Sn4Zn2S3Se3 (C2/m)

This crystal was derived from Pb4Zn2S3Se3 (C2/m; itself made from PbSe by substitution) by replacing Pb by Sn.

How was it computed?
The geometry is from r2SCAN (VASP, 450 eV cutoff) under symmetry constraints. Single-point runs followed with SOGGA (VASP). Values from PBEsol (VASP) and the machine-learned potential SevenNet-l3i5 follow a separate relaxation.

Computing times, on virtual CPUs of a shared Intel Xeon server
Method | k-points | One run
r2SCAN (VASP) | 8×5×8 | not given
r2SCAN (GPAW) | 8×5×8 | 31 min on 8 CPUs
PBEsol (VASP) | 8×5×8 | not given
SOGGA (VASP) | 8×5×8 | not given
SevenNet-l3i5 | n/a | under 1 s on 1 CPU
One run is the wall time to compute the 12-atom cell from scratch, at fixed geometry with those k-points, plus any analysis of its bands, orbitals and charges, which differs between methods.

A machine-learned potential finds that this structure, once disturbed, distorts and gains at least 91 meV per atom. The formation energy's elemental references include the S8 molecule. SOGGA is a GGA for solids, which keeps the gradient expansion to second order. The density of states is a broadened average over interpolated bands, and can be 20% or more from the value at the Fermi level itself.

What does the calculation predict?
Property | Method and value
Formation energy (eV/atom) | r2SCAN gives −0.420, PBEsol gives −0.414, SevenNet-l3i5 gives −0.410
Volume per atom (Å³) | r2SCAN gives 23.53, PBEsol gives 22.53, SevenNet-l3i5 gives 23.88
Density of states within 0.4 eV of E_F (states/eV per atom) | r2SCAN gives 0.09, PBEsol gives 0.15, SOGGA gives 0.14

It has no band gap in r2SCAN.

What is known of its stability?
At 0 K, SevenNet-l3i5 finds it unstable against strain.

Where are the atoms?
{"space_group": "C2/m (No. 12)", "abc_angstrom": [20.806, 3.929, 7.291], "angles": [90, 108.69, 90], "sites": [["S", "4i", 0.3197, 0, 0.166], ["S", "2b", 0, 0.5, 0], ["Zn", "4i", 0.7425, 0, 0.1855], ["Se", "2c", 0, 0, 0.5], ["Se", "4i", 0.1797, 0, 0.3089], ["Sn", "4i", 0.409, 0, 0.5856], ["Sn", "4i", 0.913, 0, 0.0791]]}